Relaxed structures: Mo2S3Te

One point defect at a time was put into Mo2S3Te: S vacancy (site 1 of 3); Mo vacancy (next to 3 S and 3 Te). The perfect cell has 24 atoms. Its lattice was held, and the atoms relaxed.

A neutral S vacancy (site 1 of 3) in Mo2S3Te (P3m1), 24-atom cell, relaxed in r2SCAN+D3(BJ) (VASP):
{"group": "P3m1", "cell": {"a": 6.508, "c": 12.753}, "sites": [["Mo", "1a", 0, 0, 0.2584], ["Mo", "1b", "1/3", "2/3", 0.7289], ["Mo", "3d", 0.0001, 0.5, 0.2589], ["Mo", "3d", 0.327, 0.1635, 0.7305], ["S", "1b", "1/3", "2/3", 0.1392], ["S", "1b", "1/3", "2/3", 0.3789], ["S", "3d", 0.0007, 0.5003, 0.614], ["S", "3d", 0.3327, 0.1663, 0.3786], ["S", "3d", 0.3336, 0.1668, 0.1389], ["Te", "1a", 0, 0, 0.8815], ["Te", "3d", 0.5017, 0.0034, 0.8798]]}

A neutral S vacancy (site 1 of 3) in Mo2S3Te (P3m1), 24-atom cell, relaxed in PBE+D3(BJ) (VASP):
{"group": "P3m1", "cell": {"a": 6.461, "c": 12.456}, "sites": [["Mo", "1a", 0, 0, 0.2568], ["Mo", "1b", "1/3", "2/3", 0.7294], ["Mo", "3d", 0.0001, 0.5, 0.2573], ["Mo", "3d", 0.3267, 0.1634, 0.7313], ["S", "1b", "1/3", "2/3", 0.1339], ["S", "1b", "1/3", "2/3", 0.3811], ["S", "3d", 0.0002, 0.5001, 0.6111], ["S", "3d", 0.3326, 0.1663, 0.3809], ["S", "3d", 0.3337, 0.1668, 0.1336], ["Te", "1a", 0, 0, 0.888], ["Te", "3d", 0.5016, 0.0032, 0.8858]]}

A neutral Mo vacancy (next to 3 S and 3 Te) in Mo2S3Te (P3m1), 24-atom cell, spin-polarized, relaxed in r2SCAN+D3(BJ) (VASP):
{"group": "P3m1", "cell": {"a": 6.508, "c": 12.753}, "sites": [["Mo", "1c", "2/3", "1/3", 0.2608], ["Mo", "3d", 0.0145, 0.5073, 0.72], ["Mo", "3d", 0.1667, 0.3335, 0.2598], ["S", "1a", 0, 0, 0.1402], ["S", "1a", 0, 0, 0.3794], ["S", "1c", "2/3", "1/3", 0.6111], ["S", "3d", 0.0011, 0.5006, 0.3801], ["S", "3d", 0.1583, 0.3165, 0.6172], ["S", "3d", 0.5006, 0.0011, 0.1403], ["Te", "1c", "2/3", "1/3", 0.8689], ["Te", "3d", 0.1649, 0.3297, 0.8853]]}
